Relaxed structures: ScZnGaAl

One point defect at a time was put into ScZnGaAl: Sc vacancy; Al-on-Sc antisite. The perfect cell has 32 atoms. Its lattice was held, and the atoms relaxed.

ScZnGaAl (Pmmm), relaxed in PBEsol:
{"group": "Pmmm", "cell": {"a": 3.98, "b": 4.014, "c": 4.072}, "sites": [["Al", "1g", 0, 0.5, 0.5], ["Ga", "1f", 0.5, 0.5, 0], ["Sc", "1a", 0, 0, 0], ["Zn", "1d", 0.5, 0, 0.5]]}

ScZnGaAl (Pmmm), relaxed in r2SCAN+rVV10:
{"group": "Pmmm", "cell": {"a": 3.99, "b": 4.03, "c": 4.082}, "sites": [["Al", "1g", 0, 0.5, 0.5], ["Ga", "1f", 0.5, 0.5, 0], ["Sc", "1a", 0, 0, 0], ["Zn", "1d", 0.5, 0, 0.5]]}

A neutral Sc vacancy in ScZnGaAl (Pmmm), 32-atom cell, relaxed in r2SCAN:
{"group": "Fmmm", "cell": {"a": 8.191, "b": 16.006, "c": 16.172}, "sites": [["Al", "16j", 0.25, 0.25, 0.1245], ["Al", "16n", 0.2389, 0, 0.1199], ["Ga", "16m", 0, 0.1223, 0.1211], ["Ga", "16m", 0, 0.1244, 0.3744], ["Sc", "4b", 0, 0, 0.5], ["Sc", "8c", 0, 0.25, 0.25], ["Sc", "8h", 0, 0.2467, 0.5], ["Sc", "8i", 0, 0, 0.2509], ["Zn", "16k", 0.25, 0.1245, 0.25], ["Zn", "16o", 0.2381, 0.1213, 0]]}

A neutral Sc vacancy in ScZnGaAl (Pmmm), 32-atom cell, relaxed in PBEsol:
{"group": "Fmmm", "cell": {"a": 8.145, "b": 15.921, "c": 16.055}, "sites": [["Al", "16j", 0.25, 0.25, 0.1245], ["Al", "16n", 0.2393, 0, 0.1199], ["Ga", "16m", 0, 0.1224, 0.121], ["Ga", "16m", 0, 0.1243, 0.3744], ["Sc", "4b", 0, 0, 0.5], ["Sc", "8c", 0, 0.25, 0.25], ["Sc", "8h", 0, 0.2468, 0.5], ["Sc", "8i", 0, 0, 0.2509], ["Zn", "16k", 0.25, 0.1244, 0.25], ["Zn", "16o", 0.2392, 0.1217, 0]]}

A neutral Sc vacancy in ScZnGaAl (Pmmm), 32-atom cell, relaxed in r2SCAN+rVV10:
{"group": "Fmmm", "cell": {"a": 8.164, "b": 15.961, "c": 16.12}, "sites": [["Al", "16j", 0.25, 0.25, 0.1245], ["Al", "16n", 0.2386, 0, 0.1197], ["Ga", "16m", 0, 0.1223, 0.1211], ["Ga", "16m", 0, 0.1244, 0.3745], ["Sc", "4b", 0, 0, 0.5], ["Sc", "8c", 0, 0.25, 0.25], ["Sc", "8h", 0, 0.2466, 0.5], ["Sc", "8i", 0, 0, 0.2511], ["Zn", "16k", 0.25, 0.1245, 0.25], ["Zn", "16o", 0.2381, 0.1214, 0]]}

A neutral Al-on-Sc antisite in ScZnGaAl (Pmmm), 32-atom cell, relaxed in r2SCAN:
{"group": "Fmmm", "cell": {"a": 8.191, "b": 16.006, "c": 16.172}, "sites": [["Al", "4a", 0, 0, 0], ["Al", "16j", 0.25, 0.25, 0.1245], ["Al", "16n", 0.2461, 0, 0.1237], ["Ga", "16m", 0, 0.1238, 0.1241], ["Ga", "16m", 0, 0.1245, 0.3745], ["Sc", "4b", 0, 0, 0.5], ["Sc", "8c", 0, 0.25, 0.25], ["Sc", "8h", 0, 0.2469, 0.5], ["Sc", "8i", 0, 0, 0.2512], ["Zn", "16k", 0.25, 0.1246, 0.25], ["Zn", "16o", 0.2444, 0.123, 0]]}

A neutral Al-on-Sc antisite in ScZnGaAl (Pmmm), 32-atom cell, relaxed in PBEsol:
{"group": "Fmmm", "cell": {"a": 8.145, "b": 15.921, "c": 16.055}, "sites": [["Al", "4a", 0, 0, 0], ["Al", "16j", 0.25, 0.25, 0.1246], ["Al", "16n", 0.247, 0, 0.1241], ["Ga", "16m", 0, 0.1241, 0.1244], ["Ga", "16m", 0, 0.1246, 0.3745], ["Sc", "4b", 0, 0, 0.5], ["Sc", "8c", 0, 0.25, 0.25], ["Sc", "8h", 0, 0.2472, 0.5], ["Sc", "8i", 0, 0, 0.251], ["Zn", "16k", 0.25, 0.1247, 0.25], ["Zn", "16o", 0.2453, 0.1234, 0]]}

A neutral Al-on-Sc antisite in ScZnGaAl (Pmmm), 32-atom cell, relaxed in r2SCAN+rVV10:
{"group": "Fmmm", "cell": {"a": 8.164, "b": 15.961, "c": 16.12}, "sites": [["Al", "4a", 0, 0, 0], ["Al", "16j", 0.25, 0.25, 0.1245], ["Al", "16n", 0.2462, 0, 0.1238], ["Ga", "16m", 0, 0.1238, 0.1241], ["Ga", "16m", 0, 0.1245, 0.3745], ["Sc", "4b", 0, 0, 0.5], ["Sc", "8c", 0, 0.25, 0.25], ["Sc", "8h", 0, 0.247, 0.5], ["Sc", "8i", 0, 0, 0.2512], ["Zn", "16k", 0.25, 0.1246, 0.25], ["Zn", "16o", 0.2445, 0.1231, 0]]}
